Relaxed structures from a DFT study of Sb on La's site in LaAlO3 (R-3c)

They can include metastable forms and reference structures, such as a clean host or a free molecule. Learned potentials proposed many of the starting structures, and made any amorphous part.

A periodic cell (Al40La39O120Sb, charge +1, atomic moments summing to 0.9 μB), relaxed in r2SCAN:
200
Lattice="-2.6844 -4.6495 13.1107 8.0532 7.7492 8.7405 -13.4219 1.5498 4.3702" pbc="T T T"
Al 0.001 0 0.017
O -2.945 0.03 3.235
O 1.496 2.542 3.238
O -1.115 2.001 3.311
Sb 0 0.002 3.786
Al -2.704 1.531 4.342
Al -8.056 1.559 4.376
O -1.381 0.505 5.345
O 1.124 0.949 5.348
La -5.367 3.105 5.45
O -2.465 3.064 5.445
O -6.781 0.649 5.465
O -4.08 0.919 5.474
O -9.476 0.962 5.527
O 2.841 3.075 5.484
La 0.001 3.19 5.468
Al -5.367 0 6.553
Al -0.001 0.003 6.644
Al 2.69 4.656 6.557
O -6.636 -0.905 7.647
O -1.251 -0.946 7.61
O -3.943 -0.639 7.636
La -8.007 1.542 7.634
O -5.515 1.55 7.648
O -0.2 1.556 7.617
O -9.307 3.661 7.631
O -3.941 3.729 7.633
O 1.419 3.734 7.641
O -6.627 4.013 7.637
O -1.261 4.027 7.643
La 5.382 6.21 7.643
O -9.335 -0.592 7.671
O -11.137 1.52 7.681
La -2.723 1.571 7.681
O 4.106 4.029 7.671
Al -2.689 -1.556 8.73
Al -8.049 -1.549 8.736
Al -10.745 3.13 8.715
Al -5.375 3.105 8.738
Al -0.008 3.107 8.736
O -13.166 0.105 9.716
O 6.574 7.1 9.727
O -1.422 -2.452 9.818
O -4.115 -2.18 9.818
La -10.666 -0.046 9.84
O -7.898 -0.004 9.839
La -5.371 -0.009 9.842
O -2.52 0.011 9.802
O -9.543 2.15 9.815
O -4.114 2.181 9.829
O 1.251 2.173 9.814
O -6.815 2.469 9.816
O -1.433 2.476 9.822
O -5.208 4.647 9.826
La -8.048 4.66 9.827
La -2.682 4.663 9.836
O 0.168 4.654 9.823
La 2.685 4.658 9.828
O -1.418 6.842 9.822
O 3.924 6.799 9.817
O 1.255 7.125 9.837
La -0.008 -0.001 9.869
Al -8.056 1.549 10.918
Al 2.675 1.544 10.919
Al -2.686 1.55 10.925
Al -5.369 6.203 10.916
Al -0.004 6.2 10.923
Al 5.383 6.247 10.913
O -3.942 -3.738 11.979
La -8.036 -1.564 12.032
La -2.688 -1.568 12.014
O -0.162 -1.552 12.013
O -10.902 -1.545 12.012
O -5.525 -1.549 12.015
O -9.304 0.632 12.02
O -3.933 0.619 12.028
O 1.421 0.63 12.011
O -11.978 0.944 11.985
O -6.618 0.927 12.005
O -1.25 0.921 11.994
La -10.706 3.125 12.046
O -8.233 3.11 11.989
La -5.37 3.11 12.02
O -2.855 3.097 12.018
La -0.003 3.105 12.012
O 2.528 3.101 12.003
O -6.638 5.293 12.009
O -1.259 5.273 11.998
O 4.153 5.28 12.039
O -3.946 5.568 12.011
O 1.434 5.561 12.005
O -0.169 7.743 12.043
La 2.665 7.747 11.999
O -5.533 7.755 11.979
La -2.696 7.759 12.015
Al -10.734 0.002 13.107
Al -5.369 -0.006 13.114
Al -0.004 -0.001 13.108
Al 2.68 4.644 13.103
Al -8.04 4.659 13.113
Al -2.684 4.655 13.104
O -2.504 -3.041 14.096
O -4.064 8.344 14.096
La -10.735 -3.097 14.204
O -7.875 -3.103 14.205
La -5.327 -3.136 14.198
O -9.484 -0.922 14.205
O -12.169 -0.624 14.186
O -6.813 -0.616 14.181
O -1.445 -0.596 14.186
La -8.057 1.542 14.19
La -2.688 1.548 14.189
La 2.678 1.546 14.2
O -10.581 1.55 14.193
O -5.199 1.551 14.2
O 0.166 1.553 14.193
O -6.799 3.707 14.172
O -1.422 3.731 14.19
O 3.944 3.737 14.199
O -9.482 4.006 14.187
O -4.111 4.035 14.207
O 1.262 4.012 14.193
O -2.476 6.203 14.184
La 0.003 6.204 14.197
O 2.83 6.2 14.198
La 5.293 6.158 14.207
La -5.355 6.256 14.194
O -4.142 -0.94 14.263
O -7.853 6.181 14.267
Al -2.652 -1.582 15.282
Al -13.424 -1.55 15.288
Al -8.04 -1.548 15.286
Al -5.38 3.12 15.279
Al -0.003 3.102 15.281
Al -2.731 7.74 15.283
O -14.685 -2.47 16.346
O -3.921 6.735 16.342
O -9.294 -2.471 16.385
O -11.993 -2.193 16.374
O -6.572 -2.141 16.372
La -10.739 -0.006 16.39
O -8.216 0 16.385
La -5.384 0.049 16.366
O -2.879 -0.028 16.406
La 0.004 0.025 16.369
O -6.64 2.193 16.375
O -1.28 2.185 16.37
O -9.323 2.46 16.382
O -3.969 2.476 16.392
O 1.41 2.459 16.383
La -8.086 4.615 16.37
La -2.671 4.635 16.363
La 2.671 4.64 16.395
O 5.196 4.643 16.381
O -5.6 4.681 16.369
O -0.164 4.66 16.374
O -6.541 7.337 16.422
Al 2.68 1.542 17.473
Al -8.057 1.55 17.475
Al -2.693 1.561 17.474
Al -5.341 6.195 17.45
O -10.548 -1.533 18.547
La -13.472 -1.564 18.567
O -12.171 0.628 18.575
O -6.782 0.627 18.558
O -1.416 0.651 18.564
O -9.473 0.928 18.574
O -4.104 0.916 18.573
O 1.259 0.901 18.566
O -7.877 3.114 18.556
La -5.369 3.1 18.569
O -2.532 3.108 18.565
La -0.002 3.095 18.576
O 2.833 3.096 18.557
O -4.124 5.309 18.582
O 1.262 5.286 18.568
O -1.415 5.55 18.57
O -6.787 5.634 18.552
Al -10.744 -0.011 19.654
Al -5.365 0.002 19.66
Al -2.685 4.648 19.663
Al 2.685 4.647 19.658
Al -8.059 4.652 19.658
O -5.535 1.554 20.746
O -0.177 1.557 20.746
O -9.325 3.723 20.738
O -3.953 3.741 20.746
O -6.628 4.021 20.733
O -10.914 1.53 20.756
La -8.058 1.553 20.752
La -2.687 1.568 20.766
O 1.42 3.738 20.752
O -1.266 4.016 20.761
La -5.372 6.159 20.788
Al -5.371 3.097 21.841
Al 0.003 3.099 21.849
O -9.474 2.178 22.921
O -6.788 2.464 22.927
O -5.206 4.664 22.909
La -8.062 4.647 22.959

A periodic cell (Al16La15O48Sb, charge +2), relaxed in r2SCAN:
80
Lattice="-5.3688 3.0997 8.7405 -5.3688 -3.0997 -8.7405 0 -6.1993 8.7405" pbc="T T T"
Sb -5.647 -2.958 -5.658
Al -2.767 -1.543 -4.298
O -6.407 -2.6 -3.707
O -5.023 -4.795 -3.079
O -3.894 -2.21 -2.985
Al -5.285 -3.155 -2.178
O -6.763 -3.935 -1.253
La -5.334 -6.192 -1.107
O -5.622 -1.554 -1.11
La -2.689 -1.577 -1.055
La -8.073 -1.591 -1.029
O -4.059 -3.756 -0.847
Al -8.036 -4.671 0.002
Al -10.694 -0.039 0.002
Al -5.389 -0.018 0.025
O -9.412 -1.067 0.939
O -6.641 -5.617 0.968
O -4.03 -0.94 1.013
O -7.79 -3.166 1.12
La -5.36 -3.126 1.121
O -3.966 -5.422 1.208
O -2.413 -3.099 1.228
O -6.783 -0.634 1.258
O -1.271 -0.557 1.33
O -5.08 -7.938 1.363
Al -5.326 -6.196 2.22
Al -8.134 -1.628 2.192
Al -2.705 -1.538 2.218
O -6.676 -7.263 3.125
O -5.598 -4.616 3.228
O -9.301 -2.637 3.222
O -2.917 0.014 3.249
La -8.059 -4.672 3.308
La -2.711 -4.716 3.332
O -3.945 -2.446 3.284
O -8.924 -0.026 3.305
La -5.344 -0.011 3.285
O -6.717 -2.102 3.405
O -1.06 -1.836 3.416
O -4.08 -6.752 3.536
Al -10.658 -3.092 4.415
Al -5.367 -3.115 4.403
Al -2.712 1.512 4.361
O -6.692 0.58 5.263
O -9.4 -4.136 5.397
O -4.038 -4.047 5.401
O -7.794 -6.33 5.499
O -2.425 -6.215 5.538
O -6.715 -3.827 5.523
O -1.363 -3.726 5.49
La -8.019 -1.58 5.492
O -5.177 -1.615 5.546
La -2.692 -1.584 5.497
La -5.344 -6.207 5.552
O -3.919 0.785 5.591
Al -8.038 -4.688 6.571
Al -2.666 -4.651 6.573
Al -5.372 -0.034 6.573
O -9.376 -5.517 7.647
O -4.01 -5.536 7.623
O -8.211 -3.086 7.618
La -5.379 -3.108 7.646
O -2.873 -3.093 7.632
O -6.752 -0.838 7.589
O -5.595 1.575 7.596
O -6.702 -5.31 7.754
O -1.302 -5.264 7.81
O -4.067 -0.684 7.802
Al -8.035 -1.563 8.778
O -6.667 -2.459 9.723
La -8.009 -4.646 9.808
La -2.751 -4.609 9.768
O -5.193 -4.686 9.879
La -5.337 -0.089 9.864
O -3.979 -2.28 9.952
Al -5.389 -3.123 10.943
O -6.824 -4.071 11.908
O -5.641 -1.543 12.01
O -4.063 -3.764 12.166
La -5.366 -3.12 14.237

A periodic cell (Al16La15O48Sb), relaxed in r2SCAN:
80
Lattice="-5.3688 3.0997 8.7405 -5.3688 -3.0997 -8.7405 0 -6.1993 8.7405" pbc="T T T"
Al -5.368 -3.108 -8.706
Sb -5.449 -3.298 -5.054
O -5.126 -4.574 -3.392
O -6.697 -2.554 -3.44
O -4.104 -2.19 -3.268
Al -5.345 -3.097 -2.129
O -6.652 -4.047 -1.183
La -5.361 -6.24 -1.06
O -3.958 -3.744 -1.069
O -5.591 -1.564 -1.113
La -8.087 -1.542 -1.063
La -2.649 -1.543 -1.083
Al -5.368 -0.012 -0.001
O -5.223 -7.687 0.985
O -9.412 -0.92 1.02
O -1.453 -0.673 1.02
O -6.759 -5.524 1.072
O -4.08 -5.285 1.112
O -7.861 -3.091 1.051
La -5.371 -3.129 1.11
O -2.474 -3.126 1.14
O -4.107 -0.964 1.056
O -6.761 -0.63 1.136
Al -5.365 -6.244 2.188
Al -8.067 -1.554 2.19
Al -2.675 -1.532 2.172
O -6.693 -7.05 3.244
O -9.322 -2.526 3.229
O -2.902 0.02 3.234
O -3.934 -6.824 3.273
La -8.022 -4.675 3.262
O -5.501 -4.664 3.286
La -2.714 -4.696 3.261
O -3.926 -2.466 3.28
O -6.632 -2.237 3.275
O -1.221 -2.042 3.346
O -8.188 -0.063 3.337
La -5.385 -0.002 3.256
Al -5.359 -3.119 4.37
Al -8.065 1.53 4.352
La -5.361 -6.2 5.436
O -2.514 -6.191 5.43
O -9.457 -4.021 5.441
O -7.856 -6.243 5.487
O -4.083 -3.997 5.464
O -6.766 -3.764 5.481
O -1.396 -3.687 5.487
La -7.974 -1.565 5.46
O -5.234 -1.555 5.452
La -2.763 -1.599 5.491
O -6.76 0.664 5.463
O -4.039 0.871 5.494
Al -8.048 -4.667 6.562
Al -2.68 -4.663 6.554
Al -5.361 -0.011 6.56
O -9.341 -5.57 7.61
O -3.965 -5.603 7.608
O -1.272 -5.322 7.62
O -8.228 -3.108 7.64
O -6.651 -0.916 7.63
O -5.505 1.531 7.643
O -6.647 -5.291 7.683
La -5.371 -3.126 7.689
O -2.855 -3.137 7.677
O -3.97 -0.681 7.661
Al -8.042 -1.566 8.748
Al -2.681 -1.565 8.737
O -5.144 -4.66 9.832
O -6.77 -2.501 9.799
La -5.35 0.026 9.835
La -8.112 -4.696 9.873
La -2.625 -4.676 9.856
O -4.085 -2.173 9.877
Al -5.373 -3.11 10.923
O -6.653 -4.043 11.981
O -5.603 -1.543 12.009
O -3.995 -3.717 12.074
Al -2.692 -4.649 13.076
Al -5.348 -0.05 13.1
La -5.371 -3.136 14.21

A periodic cell (Al40La39O120Sb), relaxed in r2SCAN:
200
Lattice="-2.6844 -4.6495 13.1107 8.0532 7.7492 8.7405 -13.4219 1.5498 4.3702" pbc="T T T"
Al 0.001 0.008 0.022
O -2.884 0.041 3.222
La -5.378 0.01 3.258
O -1.304 2.267 3.267
O 1.451 2.512 3.266
Sb -0.106 -0.166 3.689
Al -2.694 1.567 4.332
Al -8.056 1.557 4.366
O -1.345 0.55 5.305
O -6.764 0.649 5.444
O 1.242 0.912 5.44
La 0.008 3.124 5.422
O -9.446 0.913 5.475
O -4.059 0.888 5.472
O -7.874 3.106 5.453
La -5.37 3.1 5.454
O -2.5 3.056 5.499
O 2.845 3.092 5.47
Al -2.679 4.646 6.55
Al 2.686 4.652 6.55
Al -10.753 0.016 6.553
Al -5.37 0.005 6.553
Al 0.021 0.015 6.608
O -6.633 -0.903 7.642
O -1.268 -0.926 7.581
O -9.316 -0.656 7.645
O -3.954 -0.639 7.648
La -8.063 1.554 7.633
O -5.517 1.558 7.636
O -0.207 1.559 7.611
O -9.308 3.737 7.646
O 1.422 3.731 7.638
O -3.95 3.75 7.645
O -6.632 4.019 7.647
La 5.384 6.212 7.641
O -10.836 1.533 7.667
La -2.721 1.573 7.671
O -1.263 4.034 7.653
O 4.109 4.026 7.662
Al -2.685 -1.548 8.73
Al -10.747 3.096 8.719
Al -5.375 3.108 8.737
Al -0.004 3.106 8.727
O -13.202 0.079 9.725
O 6.592 7.082 9.745
O -1.405 -2.449 9.799
O -4.103 -2.179 9.828
La -10.667 0.004 9.813
O -7.902 0.005 9.826
La -5.373 0.001 9.833
O -2.507 0.012 9.801
O -9.476 2.201 9.845
O -4.098 2.189 9.811
O 1.255 2.171 9.809
O -6.787 2.464 9.829
O -1.422 2.476 9.828
La -8.058 4.652 9.823
O -5.208 4.651 9.834
La -2.684 4.662 9.833
O 0.174 4.652 9.826
La 2.684 4.654 9.823
O -1.416 6.837 9.815
O 3.931 6.808 9.816
O 1.262 7.122 9.828
La -0.002 -0.002 9.855
Al -5.367 -3.097 10.921
Al 2.679 1.547 10.914
Al -8.046 1.558 10.924
Al -2.684 1.555 10.918
Al -5.366 6.205 10.917
Al 0.001 6.202 10.918
Al 5.372 6.23 10.906
O -3.951 -3.743 11.99
La -8.038 -1.557 12.027
La -2.686 -1.556 12.023
O -10.903 -1.546 12.011
O -5.529 -1.546 12.012
O -0.163 -1.543 12.003
O -9.315 0.638 12.008
O -3.95 0.642 11.992
O 1.419 0.636 12.005
O -12.003 0.916 12.012
O -6.631 0.917 12.015
O -1.261 0.919 12.006
La -10.71 3.116 12.017
O -8.211 3.11 12.012
La -5.368 3.113 12.022
O -2.85 3.105 12.012
La -0.004 3.105 12.011
O 2.523 3.105 12.001
O -6.631 5.301 12.019
O -1.258 5.282 12.004
O 4.13 5.297 12.031
O -3.945 5.572 12.014
O 1.431 5.569 12.007
O -0.158 7.748 12.016
O -5.52 7.758 11.989
La -2.687 7.766 12.019
Al -10.732 0.001 13.105
Al -5.363 0.005 13.102
Al -0.001 -0.005 13.108
Al 2.677 4.649 13.099
Al -8.04 4.658 13.116
Al -2.683 4.656 13.105
O -2.536 -3.033 14.105
O -4.044 8.381 14.114
La -10.733 -3.098 14.2
O -7.87 -3.103 14.206
La -5.308 -3.112 14.214
O -9.466 -0.919 14.184
O -4.099 -0.883 14.188
O -12.152 -0.633 14.203
O -6.785 -0.628 14.205
O -1.418 -0.618 14.198
O -10.572 1.549 14.195
La -8.049 1.544 14.199
La -2.684 1.538 14.196
La 2.681 1.547 14.199
O -5.199 1.56 14.194
O 0.167 1.554 14.192
O -6.794 3.72 14.188
O -1.42 3.738 14.194
O 3.952 3.74 14.192
O -9.477 4.013 14.195
O -4.11 4.036 14.205
O 1.264 4.013 14.191
O -2.503 6.201 14.194
La -0.002 6.212 14.196
O 2.831 6.195 14.205
La 5.292 6.166 14.221
La -5.346 6.256 14.19
O -7.862 6.182 14.257
Al -2.681 -1.573 15.291
Al -13.423 -1.545 15.296
Al -8.051 -1.545 15.29
Al -5.373 3.114 15.284
Al 0.004 3.101 15.284
O -14.696 -2.454 16.349
O -9.33 -2.459 16.367
O -12.01 -2.192 16.388
O -6.66 -2.159 16.419
La -10.748 -0.01 16.393
O -8.233 0.01 16.375
La -5.353 -0.001 16.366
O -2.836 0.023 16.371
La 0.002 0.006 16.374
O -6.633 2.19 16.377
O -1.262 2.201 16.381
O -9.32 2.472 16.387
O -3.956 2.487 16.392
O 1.424 2.462 16.378
La -8.077 4.628 16.371
O -0.145 4.649 16.381
La 2.671 4.644 16.395
O -5.576 4.676 16.371
La -2.662 4.651 16.365
O 5.195 4.652 16.379
O -3.943 6.804 16.359
O -6.596 7.257 16.443
Al -8.049 1.548 17.471
Al 2.685 1.548 17.47
Al -2.682 1.561 17.469
Al -5.35 6.167 17.467
Al 0.008 6.198 17.473
La -13.483 -1.579 18.607
O -12.157 0.632 18.562
O -6.78 0.621 18.552
O -1.42 0.64 18.562
O -9.467 0.922 18.574
O -4.103 0.904 18.559
O 1.263 0.91 18.565
O -7.874 3.107 18.563
La -5.363 3.084 18.567
O -2.526 3.103 18.571
La 0.003 3.097 18.572
O 2.839 3.102 18.556
O -4.112 5.301 18.572
O 1.269 5.293 18.566
O -6.781 5.61 18.574
O -1.414 5.559 18.57
Al -10.741 0 19.658
Al -8.05 4.651 19.661
Al -2.681 4.654 19.66
O -10.897 1.552 20.748
O -5.531 1.561 20.735
O -0.173 1.554 20.744
O -9.315 3.733 20.742
O -3.949 3.741 20.745
O 1.419 3.736 20.745
O -6.626 4.025 20.746
La -8.056 1.551 20.752
La -2.682 1.555 20.753
O -1.261 4.022 20.761
La -5.363 6.174 20.785
Al -5.367 3.099 21.84
Al 0.007 3.102 21.845
O -9.472 2.187 22.929
O -6.785 2.464 22.927
O -5.203 4.662 22.919
La -8.057 4.653 22.958

A periodic cell (Al16La15O48Sb), relaxed in r2SCAN:
80
Lattice="-5.3688 3.0997 8.7405 -5.3688 -3.0997 -8.7405 0 -6.1993 8.7405" pbc="T T T"
Sb -5.274 -3.095 -5.01
O -5.175 -4.545 -3.423
O -4.213 -2.165 -3.383
O -6.761 -2.503 -3.338
Al -5.389 -3.096 -2.12
O -3.934 -3.73 -1.154
La -5.376 -6.246 -1.068
O -6.626 -4.066 -1.134
O -5.561 -1.564 -1.088
La -8.097 -1.537 -1.078
La -2.657 -1.525 -1.064
Al -2.691 -4.653 -0.004
Al -0.01 -0.004 0.029
O -5.238 -7.689 0.996
O -9.425 -0.92 1.002
O -1.469 -0.686 1
O -6.817 -5.551 1.12
O -4.137 -5.262 1.064
O -7.863 -3.082 1.051
La -5.372 -3.101 1.115
O -2.557 -3.108 1.085
O -4.12 -0.917 1.081
O -6.785 -0.603 1.146
Al -5.371 -6.224 2.184
Al -8.092 -1.552 2.179
Al -2.665 -1.535 2.184
O -3.905 -6.807 3.228
O -9.335 -2.539 3.215
O -6.614 -7.093 3.307
La -8.053 -4.658 3.252
O -5.516 -4.648 3.281
La -2.698 -4.636 3.251
O -3.976 -2.448 3.267
O -6.665 -2.198 3.288
O -1.306 -2.238 3.28
O -8.325 -0.046 3.335
La -5.352 -0.01 3.252
O -2.893 0.001 3.26
Al -5.376 -3.098 4.366
O -2.539 -6.193 5.434
La -2.722 -1.579 5.445
O -7.912 -6.209 5.465
La -5.402 -6.135 5.455
O -9.473 -3.966 5.46
O -4.093 -3.982 5.46
O -6.774 -3.762 5.474
O -1.403 -3.698 5.501
La -7.999 -1.593 5.476
O -5.243 -1.545 5.453
O -6.839 0.634 5.478
O -4.105 0.904 5.45
Al -8.065 -4.651 6.558
Al -2.691 -4.651 6.557
Al -5.376 -0.003 6.555
O -9.347 -5.551 7.615
O -3.97 -5.585 7.614
O -1.282 -5.319 7.622
O -3.94 -0.651 7.623
O -5.515 1.542 7.626
O -6.654 -5.303 7.656
O -8.211 -3.106 7.651
La -5.365 -3.103 7.696
O -2.86 -3.126 7.681
O -6.629 -0.924 7.655
Al -5.378 -6.195 8.743
Al -2.694 -1.555 8.739
La -8.107 -4.672 9.846
O -5.178 -4.63 9.805
O -4.133 -2.136 9.847
La -2.638 -4.688 9.867
O -6.82 -2.478 9.85
La -5.39 0.053 9.854
Al -5.377 -3.108 10.919
O -6.621 -4.081 11.999
O -3.939 -3.732 12.004
O -5.564 -1.598 12.057
Al -2.688 -4.655 13.084
Al -8.046 -4.63 13.085
Al -5.381 -0.019 13.075
La -5.369 -3.103 14.207

A periodic cell (Al40La39O120Sb), relaxed in r2SCAN:
200
Lattice="-2.6844 -4.6495 13.1107 8.0532 7.7492 8.7405 -13.4219 1.5498 4.3702" pbc="T T T"
Al -0.005 -0.002 0.021
O 1.451 2.487 3.246
O -2.901 0.011 3.251
O -1.267 2.232 3.29
Sb 0.115 0.006 3.724
Al -2.682 1.548 4.34
Al -8.059 1.557 4.369
O -1.373 0.594 5.378
O 1.171 0.919 5.359
La -5.362 3.099 5.446
La -0.025 3.164 5.444
O -6.779 0.644 5.454
O -9.463 0.946 5.509
O -4.077 0.906 5.47
O -2.521 3.08 5.48
O 2.827 3.084 5.459
Al -5.363 -0.001 6.546
Al 2.68 4.651 6.547
Al -0.013 0.008 6.616
O -6.636 -0.904 7.639
O -1.258 -0.946 7.596
O -3.948 -0.637 7.641
La -8.03 1.542 7.628
O -5.523 1.553 7.64
O -0.179 1.552 7.625
O -9.308 3.693 7.631
O -3.95 3.741 7.647
O 1.418 3.731 7.637
O -6.632 4.017 7.638
O -1.262 4.022 7.64
O 4.098 4.004 7.634
La 5.374 6.207 7.648
O -9.332 -0.629 7.658
O -10.997 1.515 7.694
La -2.717 1.566 7.658
Al -2.689 -1.555 8.724
Al -10.722 3.119 8.717
Al -5.378 3.106 8.736
Al -0.005 3.106 8.732
O -13.216 0.099 9.693
O 6.585 7.069 9.736
O -1.419 -2.455 9.809
O -4.11 -2.178 9.826
La -10.67 -0.04 9.838
O -7.905 0.003 9.824
La -5.371 -0.004 9.835
O -2.512 0.01 9.798
O -9.516 2.179 9.841
O -4.113 2.184 9.821
O 1.249 2.176 9.82
O -6.809 2.469 9.818
O -1.431 2.475 9.822
O -5.216 4.649 9.829
La -8.052 4.661 9.824
La -2.689 4.658 9.832
O 0.165 4.655 9.821
La 2.692 4.665 9.827
O -1.417 6.84 9.815
O 3.933 6.829 9.821
O 1.258 7.123 9.836
La -0.008 -0.001 9.857
Al 2.677 1.547 10.918
Al -8.055 1.551 10.921
Al -2.688 1.55 10.916
Al -5.372 6.202 10.919
Al -0.008 6.201 10.921
Al 5.389 6.219 10.919
O -3.953 -3.747 11.987
O -10.898 -1.551 12.017
La -8.034 -1.564 12.033
O -5.529 -1.551 12.015
La -2.694 -1.566 12.016
O -0.167 -1.549 12.007
O -9.31 0.627 12.012
O -3.943 0.627 12
O 1.421 0.627 12.007
O -11.989 0.923 11.97
O -6.627 0.916 12.002
O -1.256 0.918 11.997
La -10.713 3.123 12.04
O -8.218 3.1 12.01
La -5.372 3.114 12.021
O -2.857 3.097 12.015
La -0.006 3.107 12.008
O 2.517 3.097 12.007
O -6.641 5.29 12.005
O -1.27 5.275 11.995
O 4.087 5.292 12.004
O -3.951 5.563 12.01
O 1.409 5.563 12.015
O -0.18 7.745 12.03
La 2.68 7.748 12
O -5.528 7.752 11.985
La -2.702 7.757 12.015
Al -10.736 0 13.102
Al -5.369 0 13.102
Al -0.004 -0.004 13.105
Al 2.675 4.649 13.098
Al -8.052 4.655 13.104
Al -2.691 4.655 13.104
O -2.541 -3.042 14.107
O -4.051 8.368 14.103
La -10.736 -3.099 14.204
O -7.88 -3.094 14.193
La -5.31 -3.137 14.226
O -9.479 -0.915 14.199
O -4.116 -0.893 14.21
O -12.166 -0.625 14.19
O -6.8 -0.619 14.197
O -1.428 -0.617 14.192
La -8.053 1.548 14.202
La -2.689 1.539 14.19
O -10.585 1.553 14.183
O -5.206 1.563 14.18
O 0.164 1.551 14.191
La 2.685 1.553 14.192
O -6.8 3.735 14.195
O -1.423 3.733 14.189
O 3.958 3.744 14.183
O -9.491 4.007 14.182
O -4.113 4.037 14.208
O 1.264 4.013 14.195
O -7.915 6.187 14.202
O -2.489 6.203 14.186
La -0.002 6.205 14.193
O 2.841 6.198 14.197
La 5.336 6.178 14.168
La -5.38 6.265 14.215
Al -8.051 -1.551 15.288
Al -2.684 -1.572 15.287
Al -13.428 -1.548 15.287
Al -5.374 3.104 15.284
Al -0.001 3.103 15.283
Al -2.714 7.749 15.284
O -3.953 6.774 16.333
O -14.696 -2.458 16.35
O -9.322 -2.472 16.369
O -12.008 -2.19 16.381
O -6.636 -2.171 16.392
La -10.741 -0.009 16.389
O -8.228 -0.004 16.387
La -5.36 -0.003 16.366
O -2.829 0.008 16.382
La -0.01 0.014 16.366
O -6.633 2.168 16.367
O -1.262 2.197 16.381
O -9.319 2.464 16.375
O -3.95 2.458 16.375
O 1.416 2.462 16.376
O -5.549 4.622 16.407
La -2.682 4.643 16.362
La 2.679 4.648 16.383
O 5.189 4.641 16.386
La -8.06 4.661 16.367
O -0.16 4.656 16.375
O -6.671 7.068 16.392
Al -5.372 6.184 17.442
Al 2.677 1.546 17.467
Al -8.052 1.553 17.468
Al -2.685 1.561 17.468
Al 0.005 6.197 17.471
O -7.875 3.116 18.55
La -13.481 -1.567 18.569
O -10.552 -1.537 18.551
O -12.17 0.625 18.568
O -6.791 0.634 18.564
O -1.425 0.65 18.57
O -9.476 0.934 18.571
O -4.106 0.904 18.56
O 1.252 0.906 18.558
La -5.367 3.099 18.556
O -2.539 3.109 18.56
La 0 3.099 18.569
O 2.835 3.1 18.551
O -4.107 5.329 18.576
O 1.266 5.292 18.562
O -6.763 5.603 18.606
O -1.41 5.552 18.574
Al -10.742 -0.006 19.652
Al -5.374 0.003 19.662
Al -2.686 4.65 19.66
Al 2.681 4.647 19.659
Al -8.053 4.653 19.659
La -8.057 1.554 20.748
O -5.531 1.552 20.745
O -9.326 3.725 20.73
O -3.959 3.742 20.739
O 1.412 3.736 20.74
O -10.915 1.537 20.753
O -0.169 1.549 20.752
La -2.685 1.56 20.761
O -6.639 4.008 20.753
O -1.271 4.008 20.757
La -5.372 6.158 20.779
Al -5.373 3.095 21.841
Al 0.004 3.103 21.846
O -9.476 2.185 22.922
O -6.786 2.458 22.933
O -5.206 4.66 22.917
La -8.066 4.647 22.956
